Cubic Mo6SiGe from first principles

This crystal was derived from Mo3Pt (Pm-3n) by replacing Pt by Ge, then making a 1 + 1 superlattice of Ge and Si (111) planes.

How was it computed?
LDA: plane-wave DFT (VASP), gave the structure
PET-OMat-S: machine-learned potential, relaxed for itself

Computing times, on virtual CPUs of a shared server
Method | k-points | One run
LDA (VASP) | 7×7×7 | not given
SCAN (GPAW) | 7×7×7 | 3.8 min on 2 CPUs
PET-OMat-S | n/a | under 1 s on 1 CPU
One run is the wall time to compute the 8-atom cell from scratch, at fixed geometry with those k-points, plus any analysis of its bands, orbitals and charges, which differs between methods.

The density of states is a broadened average over interpolated bands, and can be 20% or more from the value at the Fermi level itself.

Where are the atoms?
The crystal is cubic (Pm-3). Its primitive cell in POSCAR format:
Mo6SiGe
1.0
-3.4388 -1.9854 2.8078
3.4388 -1.9854 2.8078
0 3.9708 2.8078
Mo Si Ge
6 1 1
Direct
0 0.5 0.2485
0 0.5 0.7515
0.5 0.2485 0
0.5 0.7515 0
0.7515 0 0.5
0.2485 0 0.5
0 0 0
0.5 0.5 0.5

What does the calculation predict?
Property | LDA | PET-OMat-S
Formation energy (eV/atom) | −0.290 | −0.244
Volume per atom (Å³) | 14.38 | 14.97
Bulk modulus (GPa) | n/a | 234
Density of states within 0.4 eV of E_F (states/eV per atom) | 0.45 | n/a

It has no band gap in LDA, and the states at the Fermi level are mainly Mo d.

What is known of its stability?
At 0 K, PET-OMat-S finds no imaginary vibration in a supercell of 64 atoms.